Ga5AlP4Sb2 (Cm)

Ga5AlP4Sb2 was built from In5AlP4Sb2 (Cm; itself made from InP by substitution) by replacing In by Ga.

Structure relaxed by r2SCAN in the program VASP. Also run on that structure: G0W0@HSE06 (VASP). Relaxed separately: PBEsol (VASP).

Computing times, on virtual CPUs of a shared Intel Xeon server
Method | k-points | One run
r2SCAN (VASP) | 6×4×6 | 2.5 min on 6 CPUs
PBEsol (VASP) | 6×4×6 | 3.3 min on 2 CPUs
r2SCAN+D4 (VASP) | 6×4×6 | 3.8 min on 4 CPUs
HSE06 (VASP) | 4×2×4 | 8.4 min on 16 CPUs
G0W0@HSE06 (VASP) | 3×2×3 | 80 min on 16 CPUs
evGW0@r2SCAN (VASP) | 3×2×3 | 26 min on 16 CPUs
One run is the wall time to compute the 12-atom cell from scratch, at fixed geometry with those k-points, plus any analysis of its bands, orbitals and charges, which differs between methods.

The G0W0@HSE06 gap is rough, as its basis and k-mesh aren't fully converged. Spin-orbit coupling is left out of the properties listed below, though the crystal holds Sb. The formation energy's elemental references include orthorhombic P.

The crystal is monoclinic (Cm). Its primitive cell in POSCAR format:
Ga5AlP4Sb2
1.0
-4.0207 0 0
0 -2.3221 -6.5811
2.0103 -10.4579 -0.0233
Al P Ga Sb
1 4 5 2
Direct
0.6714 0.6907 0.3427
0.3755 0.6223 0.7511
0.7111 0.9647 0.4222
0.0388 0.287 0.0776
0.8747 0.1265 0.7495
0.9926 0.0224 0.9852
0.3403 0.3248 0.6805
0.4978 0.4828 0.9956
0.8359 0.8324 0.6717
0.1622 0.151 0.3243
0.2097 0.4516 0.4195
0.5401 0.7938 0.0801

Al has 1 P at 2.33 and 3 Sb at 2.56 to 2.60 Å.

Band gap (eV): r2SCAN gives 0.22, G0W0@HSE06 gives 0.96, PBEsol gives 0.00
Formation energy (eV/atom): r2SCAN gives −0.352, PBEsol gives −0.238
Volume per atom (Å³): r2SCAN gives 23.04, PBEsol gives 22.85

The r2SCAN gap is so narrow that the bands may be crossed or inverted. The self-consistent evGW0@r2SCAN in the program VASP gives a band gap of 0.89 eV.

At 0 K, the machine-learned potential PET-MAD-S 1.6 finds no imaginary vibration in a supercell of 48 atoms.